Relaxed structures: CrSn2

In CrSn2, a fraction x of the Sn atoms was replaced by Ge. Every composition used one cell of 6 atoms with 4 of these sites, and the atoms and the lattice relaxed.

CrSn2 (started in I4/mmm), relaxed in vdW-DF3-opt1 (Quantum ESPRESSO):
{"group": "Fmmm", "cell": {"a": 4.914, "b": 4.915, "c": 9.18}, "sites": [["Cr", "4a", 0, 0, 0], ["Sn", "8i", 0, 0, 0.3464]]}

CrSn2 (started in I4/mmm), relaxed in SCAN (VASP):
{"group": "Fmmm", "cell": {"a": 4.912, "b": 4.916, "c": 9.094}, "sites": [["Cr", "4a", 0, 0, 0], ["Sn", "8i", 0, 0, 0.3461]]}

Cr2Sn3Ge (Amm2), relaxed in PBEsol (our DFT code) (doubtful: it relaxed to a cell whose proportions differ from the given one's by over 8%):
{"group": "Amm2", "cell": {"a": 4.786, "b": 4.781, "c": 8.992}, "sites": [["Cr", "2a", 0, 0, 0.9864], ["Cr", "2b", 0.5, 0, 0.491], ["Ge", "2a", 0, 0, 0.3579], ["Sn", "2a", 0, 0, 0.6574], ["Sn", "2b", 0.5, 0, 0.1599], ["Sn", "2b", 0.5, 0, 0.8473]]}

Cr2Sn3Ge (Amm2), relaxed in optB88-vdW (VASP):
{"group": "Amm2", "cell": {"a": 4.852, "b": 4.841, "c": 9.247}, "sites": [["Cr", "2a", 0, 0, 0.9845], ["Cr", "2b", 0.5, 0, 0.4908], ["Ge", "2a", 0, 0, 0.3611], ["Sn", "2a", 0, 0, 0.6567], ["Sn", "2b", 0.5, 0, 0.158], ["Sn", "2b", 0.5, 0, 0.849]]}

Cr2Sn3Ge (Amm2), relaxed in HSE06 (our DFT code):
{"group": "Amm2", "cell": {"a": 4.784, "b": 4.784, "c": 8.965}, "sites": [["Cr", "2a", 0, 0, 0.0116], ["Cr", "2b", 0.5, 0, 0.5095], ["Ge", "2a", 0, 0, 0.6421], ["Sn", "2a", 0, 0, 0.3439], ["Sn", "2b", 0.5, 0, 0.1521], ["Sn", "2b", 0.5, 0, 0.8409]]}

CrSnGe (I4mm), relaxed in r2SCAN (our DFT code):
{"group": "I4mm", "cell": {"a": 3.297, "c": 8.952}, "sites": [["Cr", "2a", 0, 0, 0.0223], ["Ge", "2a", 0, 0, 0.6398], ["Sn", "2a", 0, 0, 0.3379]]}

CrSnGe (I4mm), relaxed in PBEsol (our DFT code) (doubtful: it relaxed to a cell whose proportions differ from the given one's by over 8%):
{"group": "I4mm", "cell": {"a": 3.278, "c": 8.927}, "sites": [["Cr", "2a", 0, 0, 0.9778], ["Ge", "2a", 0, 0, 0.3597], ["Sn", "2a", 0, 0, 0.6624]]}

CrSnGe (I4mm), relaxed in optB88-vdW (VASP):
{"group": "I4mm", "cell": {"a": 3.329, "c": 9.173}, "sites": [["Cr", "2a", 0, 0, 0.0237], ["Ge", "2a", 0, 0, 0.6378], ["Sn", "2a", 0, 0, 0.3385]]}

CrSnGe (I4mm), relaxed in vdW-DF3-opt1 (Quantum ESPRESSO):
{"group": "I4mm", "cell": {"a": 3.284, "c": 9.02}, "sites": [["Cr", "2a", 0, 0, 0.0238], ["Ge", "2a", 0, 0, 0.6384], ["Sn", "2a", 0, 0, 0.3379]]}

CrSnGe (started in I4mm), relaxed in SCAN (VASP):
{"group": "Fmm2", "cell": {"a": 4.64, "b": 4.642, "c": 8.905}, "sites": [["Cr", "4a", 0, 0, 0.9782], ["Ge", "4a", 0, 0, 0.36], ["Sn", "4a", 0, 0, 0.6618]]}

CrSnGe (I4mm), relaxed in HSE06 (our DFT code):
{"group": "I4mm", "cell": {"a": 3.272, "c": 8.925}, "sites": [["Cr", "2a", 0, 0, 0.0224], ["Ge", "2a", 0, 0, 0.639], ["Sn", "2a", 0, 0, 0.3386]]}

CrSnGe (I4mm), relaxed in LDA (CP2K):
{"group": "I4mm", "cell": {"a": 3.239, "c": 8.897}, "sites": [["Cr", "2a", 0, 0, 0.9765], ["Ge", "2a", 0, 0, 0.3618], ["Sn", "2a", 0, 0, 0.6617]]}

Cr2SnGe3 (Amm2), relaxed in PBEsol (our DFT code) (doubtful: it relaxed to a cell whose proportions differ from the given one's by over 8%):
{"group": "Amm2", "cell": {"a": 4.585, "b": 4.606, "c": 8.378}, "sites": [["Cr", "2a", 0, 0, 0.0067], ["Cr", "2b", 0.5, 0, 0.5147], ["Ge", "2a", 0, 0, 0.655], ["Ge", "2b", 0.5, 0, 0.1467], ["Ge", "2b", 0.5, 0, 0.8395], ["Sn", "2a", 0, 0, 0.3373]]}

Cr2SnGe3 (Amm2), relaxed in optB88-vdW (VASP):
{"group": "Amm2", "cell": {"a": 4.662, "b": 4.681, "c": 8.622}, "sites": [["Cr", "2a", 0, 0, 0.0086], ["Cr", "2b", 0.5, 0, 0.5155], ["Ge", "2a", 0, 0, 0.6522], ["Ge", "2b", 0.5, 0, 0.1443], ["Ge", "2b", 0.5, 0, 0.8411], ["Sn", "2a", 0, 0, 0.3383]]}

Cr2SnGe3 (Amm2), relaxed in HSE06 (our DFT code):
{"group": "Amm2", "cell": {"a": 4.582, "b": 4.598, "c": 8.353}, "sites": [["Cr", "2a", 0, 0, 0.007], ["Cr", "2b", 0.5, 0, 0.5131], ["Ge", "2a", 0, 0, 0.6534], ["Ge", "2b", 0.5, 0, 0.1466], ["Ge", "2b", 0.5, 0, 0.842], ["Sn", "2a", 0, 0, 0.3379]]}

CrGe2 (Fmmm), relaxed in r2SCAN (our DFT code):
{"group": "Fmmm", "cell": {"a": 4.531, "b": 4.532, "c": 7.954}, "sites": [["Cr", "4a", 0, 0, 0], ["Ge", "8i", 0, 0, 0.3405]]}

CrGe2 (Fmmm), relaxed in PBEsol (our DFT code) (doubtful: it relaxed to a cell whose proportions differ from the given one's by over 8%):
{"group": "Fmmm", "cell": {"a": 4.508, "b": 4.509, "c": 7.949}, "sites": [["Cr", "4a", 0, 0, 0], ["Ge", "8i", 0, 0, 0.3402]]}

CrGe2 (Fmmm), relaxed in optB88-vdW (VASP):
{"group": "Fmmm", "cell": {"a": 4.595, "b": 4.597, "c": 8.164}, "sites": [["Cr", "4a", 0, 0, 0], ["Ge", "8i", 0, 0, 0.3418]]}

CrGe2 (Fmmm), relaxed in vdW-DF3-opt1 (Quantum ESPRESSO):
{"group": "Fmmm", "cell": {"a": 4.522, "b": 4.524, "c": 7.987}, "sites": [["Cr", "4a", 0, 0, 0], ["Ge", "8i", 0, 0, 0.3407]]}

CrGe2 (Fmmm), relaxed in SCAN (VASP):
{"group": "Fmmm", "cell": {"a": 4.506, "b": 4.507, "c": 7.971}, "sites": [["Cr", "4a", 0, 0, 0], ["Ge", "8i", 0, 0, 0.3413]]}

CrGe2 (Fmmm), relaxed in HSE06 (our DFT code):
{"group": "Fmmm", "cell": {"a": 4.497, "b": 4.498, "c": 7.939}, "sites": [["Cr", "4a", 0, 0, 0], ["Ge", "8i", 0, 0, 0.3417]]}

CrGe2 (started in Fmmm), relaxed in LDA (CP2K):
{"group": "I4/mmm", "cell": {"a": 3.156, "c": 7.851}, "sites": [["Cr", "2a", 0, 0, 0], ["Ge", "4e", 0, 0, 0.3407]]}
